Relaxed structures: Ti3ZnCN

In Ti3ZnCN, one C atom in 8 was replaced by B, Si or Se. All runs used one cell of 48 atoms, in which the atoms and the lattice relaxed.

Ti3ZnCN (P-3m1), relaxed in r2SCAN:
{"group": "P-3m1", "cell": {"a": 3.049, "c": 18.201}, "sites": [["C", "2d", "1/3", "2/3", 0.5715], ["N", "2d", "1/3", "2/3", 0.9315], ["Ti", "1a", 0, 0, 0], ["Ti", "1b", 0, 0, 0.5], ["Ti", "2d", "1/3", "2/3", 0.1253], ["Ti", "2d", "1/3", "2/3", 0.3693], ["Zn", "2c", 0, 0, 0.2462]]}

Ti3ZnCN (P-3m1), relaxed in PBEsol:
{"group": "P-3m1", "cell": {"a": 3.03, "c": 18.053}, "sites": [["C", "2d", "1/3", "2/3", 0.4286], ["N", "2d", "1/3", "2/3", 0.0686], ["Ti", "1a", 0, 0, 0], ["Ti", "1b", 0, 0, 0.5], ["Ti", "2d", "1/3", "2/3", 0.6306], ["Ti", "2d", "1/3", "2/3", 0.875], ["Zn", "2c", 0, 0, 0.2462]]}

Ti3ZnCN (P-3m1), relaxed in HSE06:
{"group": "P-3m1", "cell": {"a": 3.037, "c": 18.269}, "sites": [["C", "2d", "1/3", "2/3", 0.5709], ["N", "2d", "1/3", "2/3", 0.9319], ["Ti", "1a", 0, 0, 0], ["Ti", "1b", 0, 0, 0.5], ["Ti", "2d", "1/3", "2/3", 0.1233], ["Ti", "2d", "1/3", "2/3", 0.3707], ["Zn", "2c", 0, 0, 0.2459]]}

Ti3ZnCN (P-3m1), relaxed in HSEsol:
{"group": "P-3m1", "cell": {"a": 3.016, "c": 18.089}, "sites": [["C", "2d", "1/3", "2/3", 0.4289], ["N", "2d", "1/3", "2/3", 0.0682], ["Ti", "1a", 0, 0, 0], ["Ti", "1b", 0, 0, 0.5], ["Ti", "2d", "1/3", "2/3", 0.63], ["Ti", "2d", "1/3", "2/3", 0.8762], ["Zn", "2c", 0, 0, 0.2459]]}

B substituting for C in Ti3ZnCN (P-3m1), 1 in 8, relaxed in r2SCAN:
{"group": "P3m1", "cell": {"a": 6.11, "c": 18.233}, "sites": [["B", "1a", 0, 0, 0.5719], ["C", "1c", "2/3", "1/3", 0.4273], ["C", "3d", 0.0003, 0.5001, 0.571], ["C", "3d", 0.167, 0.3339, 0.4277], ["N", "1a", 0, 0, 0.9317], ["N", "1c", "2/3", "1/3", 0.0687], ["N", "3d", 0.0006, 0.5003, 0.9321], ["N", "3d", 0.1668, 0.3335, 0.0686], ["Ti", "1a", 0, 0, 0.125], ["Ti", "1a", 0, 0, 0.3691], ["Ti", "1b", "1/3", "2/3", 0.0002], ["Ti", "1b", "1/3", "2/3", 0.4997], ["Ti", "1c", "2/3", "1/3", 0.6294], ["Ti", "1c", "2/3", "1/3", 0.8763], ["Ti", "3d", 0.001, 0.5005, 0.3683], ["Ti", "3d", 0.1666, 0.3333, 0.8751], ["Ti", "3d", 0.1703, 0.3407, 0.6323], ["Ti", "3d", 0.3331, 0.1665, 0.0003], ["Ti", "3d", 0.3366, 0.1683, 0.4989], ["Ti", "3d", 0.5, 0, 0.1252], ["Zn", "1b", "1/3", "2/3", 0.2456], ["Zn", "1b", "1/3", "2/3", 0.7554], ["Zn", "3d", 0.332, 0.166, 0.2458], ["Zn", "3d", 0.3409, 0.1705, 0.7545]]}

B substituting for C in Ti3ZnCN (P-3m1), 1 in 8, relaxed in PBEsol:
{"group": "P3m1", "cell": {"a": 6.072, "c": 18.082}, "sites": [["B", "1a", 0, 0, 0.5718], ["C", "1c", "2/3", "1/3", 0.4274], ["C", "3d", 0.0002, 0.5001, 0.5709], ["C", "3d", 0.1669, 0.3338, 0.4279], ["N", "1a", 0, 0, 0.9318], ["N", "1c", "2/3", "1/3", 0.0688], ["N", "3d", 0.0005, 0.5003, 0.932], ["N", "3d", 0.1667, 0.3334, 0.0687], ["Ti", "1a", 0, 0, 0.1247], ["Ti", "1a", 0, 0, 0.3691], ["Ti", "1b", "1/3", "2/3", 0.0003], ["Ti", "1b", "1/3", "2/3", 0.4996], ["Ti", "1c", "2/3", "1/3", 0.6293], ["Ti", "1c", "2/3", "1/3", 0.8765], ["Ti", "3d", 0, 0.5, 0.1249], ["Ti", "3d", 0.0011, 0.5006, 0.3683], ["Ti", "3d", 0.1666, 0.3332, 0.8755], ["Ti", "3d", 0.1707, 0.3413, 0.6323], ["Ti", "3d", 0.3332, 0.1666, 0.0003], ["Ti", "3d", 0.3373, 0.1686, 0.4987], ["Zn", "1b", "1/3", "2/3", 0.2458], ["Zn", "1b", "1/3", "2/3", 0.7556], ["Zn", "3d", 0.3323, 0.1661, 0.2457], ["Zn", "3d", 0.3395, 0.1698, 0.7544]]}

B substituting for C in Ti3ZnCN (P-3m1), 1 in 8, relaxed in HSE06:
{"group": "P3m1", "cell": {"a": 6.086, "c": 18.306}, "sites": [["B", "1a", 0, 0, 0.5711], ["C", "1c", "2/3", "1/3", 0.428], ["C", "3d", 0.0001, 0.5001, 0.5704], ["C", "3d", 0.167, 0.334, 0.4283], ["N", "1a", 0, 0, 0.9322], ["N", "1c", "2/3", "1/3", 0.0683], ["N", "3d", 0.0004, 0.5002, 0.9325], ["N", "3d", 0.1667, 0.3335, 0.0682], ["Ti", "1a", 0, 0, 0.123], ["Ti", "1a", 0, 0, 0.3704], ["Ti", "1b", "1/3", "2/3", 0.0003], ["Ti", "1b", "1/3", "2/3", 0.4996], ["Ti", "1c", "2/3", "1/3", 0.6282], ["Ti", "1c", "2/3", "1/3", 0.878], ["Ti", "3d", 0.001, 0.5005, 0.3696], ["Ti", "3d", 0.1667, 0.3333, 0.8773], ["Ti", "3d", 0.1702, 0.3404, 0.6309], ["Ti", "3d", 0.3332, 0.1666, 0.0003], ["Ti", "3d", 0.3367, 0.1683, 0.499], ["Ti", "3d", 0.5, 0, 0.1232], ["Zn", "1b", "1/3", "2/3", 0.2454], ["Zn", "1b", "1/3", "2/3", 0.7558], ["Zn", "3d", 0.3325, 0.1662, 0.2455], ["Zn", "3d", 0.3381, 0.1691, 0.7548]]}

B substituting for C in Ti3ZnCN (P-3m1), 1 in 8, relaxed in HSEsol:
{"group": "P3m1", "cell": {"a": 6.044, "c": 18.126}, "sites": [["B", "1a", 0, 0, 0.5714], ["C", "1c", "2/3", "1/3", 0.4278], ["C", "3d", 0.0001, 0.5001, 0.5707], ["C", "3d", 0.167, 0.3339, 0.4281], ["N", "1a", 0, 0, 0.932], ["N", "1c", "2/3", "1/3", 0.0684], ["N", "3d", 0.0004, 0.5002, 0.9324], ["N", "3d", 0.1667, 0.3335, 0.0683], ["Ti", "1a", 0, 0, 0.1234], ["Ti", "1a", 0, 0, 0.3697], ["Ti", "1b", "1/3", "2/3", 0.0003], ["Ti", "1b", "1/3", "2/3", 0.4997], ["Ti", "1c", "2/3", "1/3", 0.6289], ["Ti", "1c", "2/3", "1/3", 0.8775], ["Ti", "3d", 0.001, 0.5005, 0.369], ["Ti", "3d", 0.1667, 0.3334, 0.8768], ["Ti", "3d", 0.1703, 0.3405, 0.6316], ["Ti", "3d", 0.3332, 0.1666, 0.0003], ["Ti", "3d", 0.3368, 0.1684, 0.4989], ["Ti", "3d", 0.5, 0, 0.1237], ["Zn", "1b", "1/3", "2/3", 0.2454], ["Zn", "1b", "1/3", "2/3", 0.7558], ["Zn", "3d", 0.3322, 0.1661, 0.2454], ["Zn", "3d", 0.3377, 0.1688, 0.7549]]}

Si substituting for C in Ti3ZnCN (P-3m1), 1 in 8, relaxed in r2SCAN:
{"group": "P3m1", "cell": {"a": 6.159, "c": 18.241}, "sites": [["C", "1c", "2/3", "1/3", 0.4241], ["C", "3d", 0.0006, 0.5003, 0.5699], ["C", "3d", 0.1675, 0.335, 0.4258], ["N", "1a", 0, 0, 0.9321], ["N", "1c", "2/3", "1/3", 0.0689], ["N", "3d", 0.0011, 0.5006, 0.9328], ["N", "3d", 0.1669, 0.3338, 0.0687], ["Si", "1a", 0, 0, 0.5762], ["Ti", "1a", 0, 0, 0.1242], ["Ti", "1a", 0, 0, 0.3686], ["Ti", "1b", "1/3", "2/3", 0.0007], ["Ti", "1b", "1/3", "2/3", 0.4985], ["Ti", "1c", "2/3", "1/3", 0.6275], ["Ti", "1c", "2/3", "1/3", 0.8784], ["Ti", "3d", 0.0038, 0.5019, 0.3661], ["Ti", "3d", 0.1664, 0.3328, 0.8764], ["Ti", "3d", 0.1849, 0.3697, 0.6373], ["Ti", "3d", 0.3328, 0.1664, 0.0008], ["Ti", "3d", 0.3482, 0.1741, 0.4954], ["Ti", "3d", 0.5001, 0.0001, 0.1248], ["Zn", "1b", "1/3", "2/3", 0.2443], ["Zn", "1b", "1/3", "2/3", 0.7617], ["Zn", "3d", 0.3296, 0.1648, 0.2448], ["Zn", "3d", 0.35, 0.175, 0.7555]]}

Si substituting for C in Ti3ZnCN (P-3m1), 1 in 8, relaxed in PBEsol:
{"group": "P3m1", "cell": {"a": 6.122, "c": 18.084}, "sites": [["C", "1c", "2/3", "1/3", 0.4239], ["C", "3d", 0.0004, 0.5002, 0.5697], ["C", "3d", 0.1674, 0.3347, 0.426], ["N", "1a", 0, 0, 0.9322], ["N", "1c", "2/3", "1/3", 0.0689], ["N", "3d", 0.0008, 0.5004, 0.9327], ["N", "3d", 0.1668, 0.3337, 0.0688], ["Si", "1a", 0, 0, 0.5763], ["Ti", "1a", 0, 0, 0.1239], ["Ti", "1a", 0, 0, 0.3686], ["Ti", "1b", "1/3", "2/3", 0.0007], ["Ti", "1b", "1/3", "2/3", 0.4984], ["Ti", "1c", "2/3", "1/3", 0.6275], ["Ti", "1c", "2/3", "1/3", 0.8784], ["Ti", "3d", 0.0041, 0.502, 0.3661], ["Ti", "3d", 0.1664, 0.3328, 0.8769], ["Ti", "3d", 0.1856, 0.3712, 0.6374], ["Ti", "3d", 0.3329, 0.1665, 0.0008], ["Ti", "3d", 0.3489, 0.1745, 0.4952], ["Ti", "3d", 0.5001, 0.0001, 0.1243], ["Zn", "1b", "1/3", "2/3", 0.2442], ["Zn", "1b", "1/3", "2/3", 0.762], ["Zn", "3d", 0.3309, 0.1654, 0.2448], ["Zn", "3d", 0.3459, 0.173, 0.7555]]}

Si substituting for C in Ti3ZnCN (P-3m1), 1 in 8, relaxed in HSE06:
{"group": "P3m1", "cell": {"a": 6.135, "c": 18.322}, "sites": [["C", "1c", "2/3", "1/3", 0.4249], ["C", "3d", 0.0004, 0.5002, 0.5693], ["C", "3d", 0.1675, 0.335, 0.4265], ["N", "1a", 0, 0, 0.9326], ["N", "1c", "2/3", "1/3", 0.0685], ["N", "3d", 0.0007, 0.5004, 0.9332], ["N", "3d", 0.1669, 0.3338, 0.0683], ["Si", "1a", 0, 0, 0.5753], ["Ti", "1a", 0, 0, 0.1222], ["Ti", "1a", 0, 0, 0.3699], ["Ti", "1b", "1/3", "2/3", 0.0008], ["Ti", "1b", "1/3", "2/3", 0.4984], ["Ti", "1c", "2/3", "1/3", 0.6266], ["Ti", "1c", "2/3", "1/3", 0.8798], ["Ti", "3d", 0.0037, 0.5019, 0.3676], ["Ti", "3d", 0.1665, 0.3331, 0.8787], ["Ti", "3d", 0.1849, 0.3698, 0.6354], ["Ti", "3d", 0.333, 0.1665, 0.0008], ["Ti", "3d", 0.3485, 0.1743, 0.4955], ["Ti", "3d", 0.5001, 0.0002, 0.1227], ["Zn", "1b", "1/3", "2/3", 0.244], ["Zn", "1b", "1/3", "2/3", 0.7621], ["Zn", "3d", 0.3311, 0.1655, 0.2446], ["Zn", "3d", 0.3434, 0.1717, 0.7557]]}

Si substituting for C in Ti3ZnCN (P-3m1), 1 in 8, relaxed in HSEsol:
{"group": "P3m1", "cell": {"a": 6.091, "c": 18.14}, "sites": [["C", "1c", "2/3", "1/3", 0.4246], ["C", "3d", 0.0005, 0.5002, 0.5695], ["C", "3d", 0.1675, 0.335, 0.4263], ["N", "1a", 0, 0, 0.9325], ["N", "1c", "2/3", "1/3", 0.0686], ["N", "3d", 0.0008, 0.5004, 0.9331], ["N", "3d", 0.1669, 0.3338, 0.0684], ["Si", "1a", 0, 0, 0.5756], ["Ti", "1a", 0, 0, 0.1226], ["Ti", "1a", 0, 0, 0.3692], ["Ti", "1b", "1/3", "2/3", 0.0008], ["Ti", "1b", "1/3", "2/3", 0.4985], ["Ti", "1c", "2/3", "1/3", 0.6271], ["Ti", "1c", "2/3", "1/3", 0.8794], ["Ti", "3d", 0.0037, 0.5019, 0.3669], ["Ti", "3d", 0.1665, 0.333, 0.8782], ["Ti", "3d", 0.1849, 0.3697, 0.6363], ["Ti", "3d", 0.333, 0.1665, 0.0008], ["Ti", "3d", 0.3485, 0.1742, 0.4954], ["Ti", "3d", 0.5001, 0.0002, 0.1232], ["Zn", "1b", "1/3", "2/3", 0.244], ["Zn", "1b", "1/3", "2/3", 0.7622], ["Zn", "3d", 0.3309, 0.1654, 0.2445], ["Zn", "3d", 0.3444, 0.1722, 0.7557]]}

Se substituting for C in Ti3ZnCN (P-3m1), 1 in 8, relaxed in r2SCAN:
{"group": "P3m1", "cell": {"a": 6.173, "c": 18.207}, "sites": [["C", "1c", "2/3", "1/3", 0.4231], ["C", "3d", 0.1673, 0.3347, 0.4259], ["C", "3d", 0.5002, 0.0003, 0.5702], ["N", "1a", 0, 0, 0.9324], ["N", "1c", "2/3", "1/3", 0.069], ["N", "3d", 0.0009, 0.5004, 0.9327], ["N", "3d", 0.1669, 0.3338, 0.0689], ["Se", "1a", 0, 0, 0.5758], ["Ti", "1a", 0, 0, 0.1241], ["Ti", "1a", 0, 0, 0.3683], ["Ti", "1b", "1/3", "2/3", 0.0008], ["Ti", "1b", "1/3", "2/3", 0.4979], ["Ti", "1c", "2/3", "1/3", 0.6287], ["Ti", "1c", "2/3", "1/3", 0.8782], ["Ti", "3d", 0.0043, 0.5022, 0.3658], ["Ti", "3d", 0.1662, 0.3324, 0.8767], ["Ti", "3d", 0.1865, 0.373, 0.6378], ["Ti", "3d", 0.3329, 0.1664, 0.0009], ["Ti", "3d", 0.3527, 0.1764, 0.4946], ["Ti", "3d", 0.5001, 0.0001, 0.1247], ["Zn", "1b", "1/3", "2/3", 0.2444], ["Zn", "1b", "1/3", "2/3", 0.7621], ["Zn", "3d", 0.3292, 0.1646, 0.2449], ["Zn", "3d", 0.3474, 0.1737, 0.7554]]}

Se substituting for C in Ti3ZnCN (P-3m1), 1 in 8, relaxed in PBEsol:
{"group": "P3m1", "cell": {"a": 6.136, "c": 18.045}, "sites": [["C", "1c", "2/3", "1/3", 0.4229], ["C", "3d", 0.1674, 0.3347, 0.426], ["C", "3d", 0.5002, 0.0004, 0.57], ["N", "1a", 0, 0, 0.9325], ["N", "1c", "2/3", "1/3", 0.069], ["N", "3d", 0.0005, 0.5002, 0.9326], ["N", "3d", 0.1669, 0.3337, 0.0689], ["Se", "1a", 0, 0, 0.5758], ["Ti", "1a", 0, 0, 0.1238], ["Ti", "1a", 0, 0, 0.3683], ["Ti", "1b", "1/3", "2/3", 0.0008], ["Ti", "1b", "1/3", "2/3", 0.4978], ["Ti", "1c", "2/3", "1/3", 0.6288], ["Ti", "1c", "2/3", "1/3", 0.8781], ["Ti", "3d", 0.0044, 0.5022, 0.3659], ["Ti", "3d", 0.1662, 0.3325, 0.8773], ["Ti", "3d", 0.1868, 0.3735, 0.6376], ["Ti", "3d", 0.3331, 0.1665, 0.0009], ["Ti", "3d", 0.3525, 0.1762, 0.4947], ["Ti", "3d", 0.5, 0.0001, 0.1243], ["Zn", "1b", "1/3", "2/3", 0.2443], ["Zn", "1b", "1/3", "2/3", 0.7622], ["Zn", "3d", 0.3296, 0.1648, 0.2449], ["Zn", "3d", 0.3434, 0.1717, 0.7553]]}

Se substituting for C in Ti3ZnCN (P-3m1), 1 in 8, relaxed in HSE06:
{"group": "P3m1", "cell": {"a": 6.148, "c": 18.281}, "sites": [["C", "1c", "2/3", "1/3", 0.4238], ["C", "3d", 0.1673, 0.3346, 0.4267], ["C", "3d", 0.5002, 0.0004, 0.5697], ["N", "1a", 0, 0, 0.9328], ["N", "1c", "2/3", "1/3", 0.0685], ["N", "3d", 0.0004, 0.5002, 0.933], ["N", "3d", 0.1669, 0.3337, 0.0685], ["Se", "1a", 0, 0, 0.5749], ["Ti", "1a", 0, 0, 0.1222], ["Ti", "1a", 0, 0, 0.3698], ["Ti", "1b", "1/3", "2/3", 0.0008], ["Ti", "1b", "1/3", "2/3", 0.4978], ["Ti", "1c", "2/3", "1/3", 0.6279], ["Ti", "1c", "2/3", "1/3", 0.8793], ["Ti", "3d", 0.0043, 0.5021, 0.3675], ["Ti", "3d", 0.1663, 0.3326, 0.8788], ["Ti", "3d", 0.1866, 0.3731, 0.6358], ["Ti", "3d", 0.3331, 0.1665, 0.0008], ["Ti", "3d", 0.353, 0.1765, 0.4949], ["Ti", "3d", 0.5001, 0.0002, 0.1227], ["Zn", "1b", "1/3", "2/3", 0.2441], ["Zn", "1b", "1/3", "2/3", 0.7623], ["Zn", "3d", 0.331, 0.1655, 0.2447], ["Zn", "3d", 0.3404, 0.1702, 0.7555]]}

Se substituting for C in Ti3ZnCN (P-3m1), 1 in 8, relaxed in HSEsol:
{"group": "P3m1", "cell": {"a": 6.104, "c": 18.1}, "sites": [["C", "1c", "2/3", "1/3", 0.4235], ["C", "3d", 0.1673, 0.3346, 0.4265], ["C", "3d", 0.5001, 0.0003, 0.5699], ["N", "1a", 0, 0, 0.9328], ["N", "1c", "2/3", "1/3", 0.0686], ["N", "3d", 0.0005, 0.5002, 0.9329], ["N", "3d", 0.1669, 0.3338, 0.0686], ["Se", "1a", 0, 0, 0.5751], ["Ti", "1a", 0, 0, 0.1226], ["Ti", "1a", 0, 0, 0.3691], ["Ti", "1b", "1/3", "2/3", 0.0008], ["Ti", "1b", "1/3", "2/3", 0.4979], ["Ti", "1c", "2/3", "1/3", 0.6284], ["Ti", "1c", "2/3", "1/3", 0.879], ["Ti", "3d", 0.0043, 0.5021, 0.3668], ["Ti", "3d", 0.1663, 0.3325, 0.8784], ["Ti", "3d", 0.1863, 0.3726, 0.6365], ["Ti", "3d", 0.333, 0.1665, 0.0008], ["Ti", "3d", 0.3526, 0.1763, 0.4949], ["Ti", "3d", 0.5001, 0.0002, 0.1231], ["Zn", "1b", "1/3", "2/3", 0.244], ["Zn", "1b", "1/3", "2/3", 0.7623], ["Zn", "3d", 0.3308, 0.1654, 0.2447], ["Zn", "3d", 0.342, 0.171, 0.7555]]}
